Relaxed structures: ScAlO3

Films of ScAlO3 with (11-20) faces were cut to different thicknesses. Each has the bulk's composition, and bare surfaces. Indices refer to the conventional cell of the ordered crystal (R3c). The in-plane lattice was held at the bulk's, and all atoms relaxed.

The (11-20) surface of ScAlO3 (R3c), 5.0 Å film, relaxed in LDA (Quantum ESPRESSO):
20
Lattice="7.2452 -0.0077 0 -0.2687 5.2123 0 0 0 17.583" pbc="T T F"
O 2.732 0.623 6.716
O 4.342 2.829 6.741
Sc 2.639 3.92 7.137
O 0.512 4.268 7.066
Al 3.972 1.421 7.737
Sc 6.067 3.463 7.745
Al 1.214 0.713 7.774
O 6.861 1.538 7.982
O 4.424 4.961 8.274
O 2.121 2.287 8.458
O 1.987 4.893 9.125
O 4.558 2.355 9.309
O 6.727 4.144 9.601
Sc 6.201 0.857 9.838
Al 1.08 3.32 9.809
Al 3.838 4.027 9.846
Sc 2.773 1.314 10.446
O 0.646 1.662 10.517
O 4.476 0.223 10.842
O 2.597 3.229 10.867

The (11-20) surface of ScAlO3 (R3c), 7.5 Å film, relaxed in LDA (Quantum ESPRESSO):
30
Lattice="7.2452 -0.0077 0 -0.2687 5.2123 0 0 0 20.0985" pbc="T T F"
O 4.493 2.868 6.758
O 0.59 4.413 6.803
O 2.925 0.678 6.907
Sc 2.667 3.883 7.383
Sc 6.018 3.991 7.495
Al 1.199 0.81 7.611
Al 4.463 1.276 7.611
O 6.454 0.979 7.802
O 1.632 2.442 8.487
O 4.23 4.697 8.495
O 1.425 5.133 9.115
O 4.319 1.983 9.268
O 6.416 3.472 9.406
Sc 6.229 1.355 9.902
Al 0.94 3.658 10.008
Al 4.563 3.654 10.09
Sc 2.606 1.359 10.197
O 2.793 3.476 10.693
O 0.696 1.987 10.83
O 5.048 5.13 10.983
O 5.255 2.438 11.612
O 0.607 4.701 11.603
O 2.831 0.983 12.296
Al 4.821 0.806 12.487
Al 0.841 1.28 12.488
Sc 2.396 3.995 12.604
Sc 6.29 3.879 12.716
O 6.547 0.674 13.191
O 0.87 2.872 13.34
O 4.213 4.409 13.295

The (11-20) surface of ScAlO3 (R3c), 10.1 Å film, relaxed in LDA (Quantum ESPRESSO):
40
Lattice="7.2452 -0.0077 0 -0.2687 5.2123 0 0 0 22.614" pbc="T T F"
O 4.475 2.891 6.754
O 0.58 4.411 6.777
O 2.918 0.677 6.95
Sc 2.648 3.888 7.417
Sc 6.018 3.988 7.498
Al 1.157 0.796 7.6
Al 4.482 1.29 7.598
O 6.437 0.979 7.782
O 1.569 2.426 8.467
O 4.233 4.716 8.526
O 1.344 5.107 9.121
O 4.34 2.008 9.239
O 6.42 3.473 9.41
Sc 6.236 1.37 9.931
Al 0.916 3.617 10.046
Sc 2.599 1.373 10.07
Al 4.569 3.699 10.081
O 2.776 3.476 10.614
O 0.7 1.906 10.919
O 5.079 5.168 11.089
O 5.214 2.562 11.525
O 0.566 4.512 11.695
O 2.91 0.87 12
Al 4.703 1.093 12.533
Sc 2.464 3.979 12.544
Al 1.051 1.01 12.568
Sc 6.101 3.976 12.683
O 6.555 0.867 13.204
O 4.205 4.614 13.375
O 1.479 2.5 13.493
O 4.367 2.11 14.088
O 1.435 5.032 14.147
O 6.303 3.585 14.832
Al 1.023 3.402 15.014
Al 4.348 3.896 15.016
Sc 6.152 1.382 15.116
Sc 2.783 1.282 15.197
O 2.783 3.284 15.664
O 0.715 1.804 15.837
O 4.609 0.285 15.86
